Relaxed structures: ZrTiSi2

The amount of Al in ZrTiSi2 was varied, by putting it in place of one Si atom (next to 2 Si, 3 Ti and 4 Zr) in cells of 32, 16 and 8 atoms. In each cell the atoms and the lattice relaxed.

ZrTiSi2 (P21/m), relaxed in r2SCAN (our DFT code):
{"group": "P2_1/m", "cell": {"a": 5.169, "b": 3.712, "c": 6.793, "beta": 91.21}, "sites": [["Si", "2e", 0.1355, 0.75, 0.5497], ["Si", "2e", 0.3516, 0.75, 0.0352], ["Ti", "2e", 0.1254, 0.25, 0.8242], ["Zr", "2e", 0.371, 0.25, 0.3219]]}

ZrTiSi2 (P21/m), relaxed in r2SCAN+rVV10 (our DFT code):
{"group": "P2_1/m", "cell": {"a": 5.16, "b": 3.706, "c": 6.776, "beta": 91.22}, "sites": [["Si", "2e", 0.1356, 0.75, 0.5498], ["Si", "2e", 0.3514, 0.75, 0.0352], ["Ti", "2e", 0.1253, 0.25, 0.8243], ["Zr", "2e", 0.3709, 0.25, 0.322]]}

Al substituting for Si (next to 2 Si, 3 Ti and 4 Zr) in ZrTiSi2 (P21/m), 6.25% Al, relaxed in r2SCAN (our DFT code):
32
Lattice="-5.1148 0 6.7544 5.259 0 6.8644 5.1869 7.4391 0.055" pbc="T T T"
Zr 3.272 4.674 2.213
Si 0.73 0.931 3.074
Si -0.673 2.79 3.718
Al 4.498 2.79 3.814
Si 4.524 6.513 3.783
Zr 1.976 6.503 4.638
Zr 1.914 2.79 4.659
Zr 7.163 6.515 4.693
Ti -0.593 0.936 5.601
Ti -0.593 4.643 5.601
Ti 4.61 0.881 5.693
Ti 4.61 4.698 5.693
Si -3.285 0.932 6.531
Si 1.894 0.923 6.594
Si 7.089 4.647 6.641
Si 1.894 4.656 6.594
Si -1.734 2.79 7.05
Si 3.45 2.79 7.052
Si 3.44 6.514 7.086
Si 8.627 6.505 7.141
Ti 0.753 2.79 7.994
Ti 0.736 6.517 8.01
Ti 5.924 2.79 8.064
Ti 5.923 6.502 8.065
Zr -1.843 0.905 8.967
Zr 3.361 0.934 9.025
Zr 3.361 4.645 9.025
Si 0.806 0.927 9.888
Si 5.989 4.649 9.938
Si 0.806 4.652 9.888
Si 4.596 6.506 10.592
Zr 2.071 2.79 11.453

Al substituting for Si (next to 2 Si, 3 Ti and 4 Zr) in ZrTiSi2 (P21/m), 6.25% Al, relaxed in PBEsol (our DFT code):
32
Lattice="-5.0834 0 6.6964 5.2294 0 6.8075 5.1564 7.401 0.0556" pbc="T T T"
Zr 3.258 4.651 2.195
Si 0.734 0.926 3.044
Si -0.676 2.775 3.69
Al 4.462 2.775 3.789
Si 4.491 6.479 3.754
Zr 1.897 2.775 4.62
Zr 1.961 6.47 4.598
Zr 7.117 6.481 4.653
Ti -0.588 0.93 5.551
Ti 4.585 0.875 5.645
Ti -0.588 4.62 5.551
Ti 4.585 4.676 5.645
Si -3.272 0.927 6.477
Si 1.876 0.918 6.54
Si 1.876 4.632 6.54
Si 7.04 4.623 6.588
Si -1.713 2.775 6.989
Si 3.441 2.775 6.992
Si 3.429 6.481 7.025
Si 8.585 6.471 7.081
Ti 0.751 2.775 7.929
Ti 0.733 6.483 7.945
Ti 5.892 2.775 8
Ti 5.889 6.469 8
Zr -1.826 0.9 8.891
Zr 3.347 0.928 8.951
Zr 3.347 4.622 8.951
Si 0.81 0.924 9.802
Si 0.81 4.627 9.802
Si 5.964 4.625 9.852
Si 4.564 6.473 10.506
Zr 2.056 2.775 11.355

Al substituting for Si (next to 2 Si, 3 Ti and 4 Zr) in ZrTiSi2 (P21/m), 12.5% Al, relaxed in r2SCAN (our DFT code):
16
Lattice="-5.2136 -3.7186 -0.0546 5.2136 -3.7186 0.0546 0.0718 -3.7186 6.829" pbc="T T T"
Si -1.817 -4.648 0.18
Si 3.391 -4.648 0.308
Ti -4.536 -4.648 1.119
Ti 0.664 -4.648 1.197
Zr -1.925 -6.479 2.157
Zr -1.925 -2.817 2.157
Si 0.729 -6.51 3.083
Si 0.729 -2.787 3.083
Si -0.666 -4.648 3.727
Al -0.694 -8.367 3.766
Zr 2.013 -8.367 4.654
Zr 1.931 -4.648 4.666
Ti 4.638 -6.559 5.713
Ti -0.576 -6.456 5.658
Si -3.297 -6.499 6.554
Si 1.917 -6.516 6.609

Al substituting for Si (next to 2 Si, 3 Ti and 4 Zr) in ZrTiSi2 (P21/m), 12.5% Al, relaxed in PBEsol (our DFT code):
16
Lattice="-5.1819 -3.6997 -0.0551 5.1819 -3.6997 0.0551 0.0725 -3.6997 6.7723" pbc="T T T"
Si -1.796 -4.625 0.175
Si 3.378 -4.625 0.308
Ti -4.506 -4.625 1.113
Ti 0.661 -4.625 1.191
Zr -1.909 -6.445 2.139
Zr -1.909 -2.805 2.139
Si 0.732 -6.479 3.054
Si 0.732 -2.77 3.054
Al -0.699 -8.324 3.74
Si -0.669 -4.625 3.698
Zr 1.997 -8.324 4.614
Zr 1.913 -4.625 4.627
Ti -0.57 -6.421 5.609
Ti 4.612 -6.528 5.664
Si -3.283 -6.466 6.5
Si 1.899 -6.483 6.555

Al substituting for Si (next to 2 Si, 3 Ti and 4 Zr) in ZrTiSi2 (P21/m), 25% Al, relaxed in r2SCAN (our DFT code):
8
Lattice="0 -3.7168 0 -5.2494 0 -0.0658 -0.0861 0 -6.9017" pbc="T T T"
Si -1.911 -0.929 -6.697
Ti -4.655 -0.929 -5.773
Zr -2.026 -2.788 -4.761
Si -4.591 -2.788 -3.852
Al -0.78 -0.929 -3.123
Zr -3.362 -0.929 -2.233
Ti -0.636 -2.788 -1.155
Si -3.382 -2.788 -0.275

Al substituting for Si (next to 2 Si, 3 Ti and 4 Zr) in ZrTiSi2 (P21/m), 25% Al, relaxed in PBEsol (our DFT code):
8
Lattice="0 -3.6976 0 -5.2178 0 -0.0651 -0.0854 0 -6.8431" pbc="T T T"
Si -1.89 -0.924 -6.641
Ti -4.625 -0.924 -5.721
Zr -2.012 -2.773 -4.72
Si -4.558 -2.773 -3.824
Al -0.786 -0.924 -3.091
Zr -3.349 -0.924 -2.217
Ti -0.628 -2.773 -1.146
Si -3.366 -2.773 -0.273

Al substituting for Si (next to 2 Si, 3 Ti and 4 Zr) in ZrTiSi2 (P21/m), 25% Al, relaxed in PBE (VASP):
8
Lattice="0 -3.7261 0 -5.2635 0 -0.0629 -0.0823 0 -6.9229" pbc="T T T"
Si -1.907 -0.932 -6.715
Ti -4.664 -0.932 -5.786
Zr -2.029 -2.795 -4.776
Si -4.597 -2.795 -3.863
Al -0.785 -0.932 -3.13
Zr -3.372 -0.932 -2.238
Ti -0.634 -2.795 -1.158
Si -3.395 -2.795 -0.275

Al substituting for Si (next to 2 Si, 3 Ti and 4 Zr) in ZrTiSi2 (P21/m), 25% Al, relaxed in r2SCAN+rVV10 (our DFT code):
8
Lattice="0 -3.7111 0 -5.2399 0 -0.0663 -0.0869 0 -6.884" pbc="T T T"
Si -1.908 -0.928 -6.68
Ti -4.647 -0.928 -5.759
Zr -2.022 -2.783 -4.748
Si -4.583 -2.783 -3.843
Al -0.78 -0.928 -3.114
Zr -3.357 -0.928 -2.229
Ti -0.634 -2.783 -1.153
Si -3.376 -2.783 -0.275
